Relaxed structures: InAl5PAs5

One point defect at a time was put into InAl5PAs5: As vacancy (site 1 of 5); In interstitial. The perfect cell has 36 atoms. Its lattice was held, and the atoms relaxed.

InAl5PAs5 (P1), relaxed in r2SCAN (VASP):
36
Lattice="-1.8516 -4.0425 7.8565 -6.9476 -2.0212 -7.8575 8.7992 -6.0637 0.001" pbc="T T T"
As -2.734 -4.043 -6.782
Al -1.365 -6.064 -6.519
As 2.787 -8.085 -5.571
Al -4.627 -4.043 -5.24
As -0.421 -6.063 -4.253
Al 0.937 -8.085 -3.914
Al 0.937 -4.042 -3.914
As -3.625 -4.042 -3.009
Al -2.275 -6.063 -2.633
Al -2.275 -2.021 -2.633
P 1.686 -8.085 -1.667
P -7.113 -6.064 -1.668
P 1.686 -4.043 -1.667
In 3.176 -6.064 -1.321
In -5.623 -4.043 -1.322
As -1.4 -10.106 -0.324
As -1.4 -6.064 -0.324
As -1.4 -2.021 -0.324
Al -0.017 -8.085 -0.014
Al 8.783 -6.064 -0.013
Al -0.017 -4.043 -0.014
As 4.214 -6.064 1.075
As -4.586 -4.043 1.074
Al 5.582 -8.085 1.338
Al -3.217 -6.064 1.337
As 0.936 -8.085 2.286
As 0.936 -4.042 2.286
Al 2.321 -10.106 2.617
Al 2.321 -6.064 2.617
As 6.526 -8.084 3.605
As -2.273 -6.063 3.604
Al -0.915 -4.042 3.942
As 3.322 -10.106 4.848
As 3.322 -6.063 4.848
Al 4.672 -8.085 5.225
In 1.325 -6.064 6.536

InAl5PAs5 (P1), relaxed in PBEsol (GPAW):
36
Lattice="-1.8525 -4.0459 7.8608 -6.9411 -2.0229 -7.8594 8.7936 -6.0688 -0.0014" pbc="T T T"
As -2.733 -4.046 -6.793
Al -1.362 -6.069 -6.524
As 2.786 -8.092 -5.575
Al -4.625 -4.046 -5.242
As -0.421 -6.068 -4.253
Al 0.939 -8.091 -3.913
Al 0.939 -4.045 -3.913
As -3.631 -4.045 -3.005
Al -2.277 -6.068 -2.632
Al -2.277 -2.023 -2.632
P 1.697 -8.092 -1.666
P -7.096 -6.069 -1.664
P 1.697 -4.046 -1.666
In 3.173 -6.069 -1.322
In -5.621 -4.046 -1.321
As -1.395 -10.115 -0.325
As -1.395 -6.069 -0.325
As -1.395 -2.023 -0.325
Al -0.012 -8.092 -0.016
Al -0.012 -4.046 -0.016
As 4.208 -6.069 1.067
As -4.586 -4.046 1.068
Al 5.579 -8.092 1.335
Al -3.215 -6.069 1.337
As 0.933 -8.092 2.286
As 0.933 -4.046 2.286
Al 2.316 -10.115 2.617
Al 2.316 -6.069 2.617
As 6.52 -8.091 3.607
As -2.274 -6.068 3.608
Al -0.913 -4.045 3.947
As 3.311 -10.114 4.855
As 3.311 -6.068 4.855
Al 4.664 -8.091 5.227
In 1.32 -6.069 6.539
Al 6.929 -10.115 7.843

A neutral As vacancy (site 1 of 5) in InAl5PAs5 (P1), 36-atom cell, spin-polarized, relaxed in r2SCAN (VASP):
35
Lattice="-1.8516 -4.0425 7.8565 -6.9476 -2.0212 -7.8575 8.7992 -6.0637 0.001" pbc="T T T"
As -2.746 -4.048 -6.783
Al -1.396 -6.101 -6.538
As 2.748 -8.111 -5.527
Al -4.628 -4.041 -5.203
As -0.445 -6.069 -4.26
Al 0.901 -8.109 -3.865
Al 0.903 -4.02 -3.889
As -3.668 -3.997 -2.927
Al -2.284 -6.057 -2.624
Al -2.244 -1.998 -2.553
In 3.515 -6.065 -1.978
P 1.745 -8.01 -1.667
P 1.75 -4.117 -1.693
P -7.104 -6.066 -1.65
In -5.674 -4.014 -1.182
As -1.365 -10.096 -0.289
As -1.435 -6.05 -0.302
As -1.382 -2.053 -0.264
Al 0.021 -8.036 -0.032
Al 0.045 -4.084 -0.031
Al -0.006 -0.013 0.006
As 4.198 -6.068 0.775
Al 5.518 -8.069 1.335
As -4.701 -4.034 1.299
Al -3.268 -6.044 1.371
As 0.899 -8.051 2.298
As 0.96 -4.055 2.294
Al 2.38 -6.077 2.48
Al 2.149 -10.098 2.916
As 6.502 -8.115 3.592
As -2.307 -6.035 3.628
Al -0.896 -4.047 3.952
As 3.328 -6.108 4.781
Al 4.744 -8.071 5.277
In 1.318 -6.094 6.506

A neutral As vacancy (site 1 of 5) in InAl5PAs5 (P1), 36-atom cell, spin-polarized, relaxed in PBEsol (GPAW):
35
Lattice="-1.8525 -4.0459 7.8608 -6.9411 -2.0229 -7.8594 8.7936 -6.0688 -0.0014" pbc="T T T"
As -2.744 -4.053 -6.796
Al -1.381 -6.102 -6.543
As 2.747 -8.117 -5.523
Al -4.629 -4.051 -5.21
As -0.437 -6.073 -4.257
Al 0.904 -4.02 -3.875
Al 0.904 -8.118 -3.849
As -3.683 -4.018 -2.921
Al -2.281 -6.066 -2.624
Al -2.318 -1.983 -2.56
In 3.592 -6.073 -1.965
P 1.79 -7.995 -1.662
P 1.797 -4.143 -1.693
P -7.092 -6.071 -1.646
In -5.678 -4.022 -1.178
As -1.364 -10.098 -0.312
As -1.424 -6.057 -0.301
As -1.382 -2.044 -0.283
Al 0.058 -4.086 -0.05
Al 0.041 -8.044 -0.042
Al 8.788 -6.072 0.002
As 4.202 -6.07 0.763
Al 5.526 -8.074 1.338
As -4.696 -4.036 1.293
Al -3.261 -6.051 1.373
As 0.898 -8.066 2.31
As 0.941 -4.058 2.285
Al 2.371 -6.076 2.472
Al 2.171 -10.111 2.931
As 6.474 -8.119 3.615
As -2.334 -6.034 3.652
Al -0.909 -4.046 3.958
As 3.313 -6.1 4.777
Al 4.654 -8.12 5.268
In 1.315 -6.094 6.502

A neutral In interstitial in InAl5PAs5 (P1), 36-atom cell, relaxed in r2SCAN (VASP):
37
Lattice="-1.8516 -4.0425 7.8565 -6.9476 -2.0212 -7.8575 8.7992 -6.0637 0.001" pbc="T T T"
As -2.719 -4.05 -6.787
Al -1.375 -6.074 -6.505
As 2.736 -8.08 -5.851
Al -4.626 -4.081 -5.298
As -0.374 -6.072 -4.267
Al 0.95 -8.081 -3.942
Al 0.933 -4.04 -3.886
In 3.671 -8.094 -3.237
As -3.526 -4.22 -2.997
Al -2.142 -6.203 -2.596
Al -2.225 -2.039 -2.644
P 1.655 -4.012 -1.653
P 1.524 -8.09 -1.528
In 3.124 -5.991 -1.212
In -5.681 -4.125 -1.212
As -1.438 -10.085 -0.309
As -1.412 -6.057 -0.27
As -1.433 -2.041 -0.348
Al -0.037 -4.038 -0.017
Al -0.119 -8.084 0.153
As 4.212 -6.067 1.128
As -4.568 -4.034 1.119
Al 5.586 -8.071 1.33
Al -3.235 -6.067 1.35
As 0.94 -4.053 2.242
As 0.937 -8.066 2.367
Al 2.318 -10.066 2.602
Al 2.314 -6.052 2.639
As 6.575 -8.068 3.569
As -2.261 -6.067 3.587
Al -0.901 -4.042 3.865
As 3.434 -9.949 4.892
As 3.314 -6.053 4.851
Al 4.791 -7.934 5.23
P -0.168 -4.079 6.083
In 1.331 -6.067 6.546
Al -1.94 -4.042 7.612

A neutral In interstitial in InAl5PAs5 (P1), 36-atom cell, relaxed in PBEsol (GPAW):
37
Lattice="-1.8525 -4.0459 7.8608 -6.9411 -2.0229 -7.8594 8.7936 -6.0688 -0.0014" pbc="T T T"
As -2.723 -4.051 -6.794
Al -1.38 -6.077 -6.51
As 2.728 -8.085 -5.853
Al -4.627 -4.077 -5.289
As -0.377 -6.073 -4.27
Al 0.948 -8.087 -3.953
Al 0.934 -4.04 -3.888
In 3.684 -8.104 -3.246
As -3.529 -4.237 -2.984
Al -2.135 -6.228 -2.586
Al -2.235 -2.044 -2.644
P 1.666 -4.017 -1.654
P 1.55 -8.097 -1.546
In 3.129 -5.996 -1.223
In -5.671 -4.13 -1.216
As -1.433 -10.086 -0.304
As -1.4 -6.063 -0.265
As -1.433 -2.045 -0.347
Al -0.032 -4.038 -0.02
Al -0.101 -8.09 0.151
As 4.205 -6.073 1.117
As -4.57 -4.04 1.114
Al 5.578 -8.079 1.329
Al -3.232 -6.074 1.35
As 0.937 -4.052 2.24
As 0.94 -8.074 2.369
Al 2.315 -10.083 2.611
Al 2.306 -6.053 2.633
As 6.565 -8.079 3.572
As -2.264 -6.072 3.593
Al -0.901 -4.048 3.869
As 3.428 -9.951 4.905
As 3.287 -6.057 4.857
Al 4.786 -7.923 5.238
P -0.158 -4.083 6.09
In 1.319 -6.073 6.556
Al -1.947 -4.044 7.604
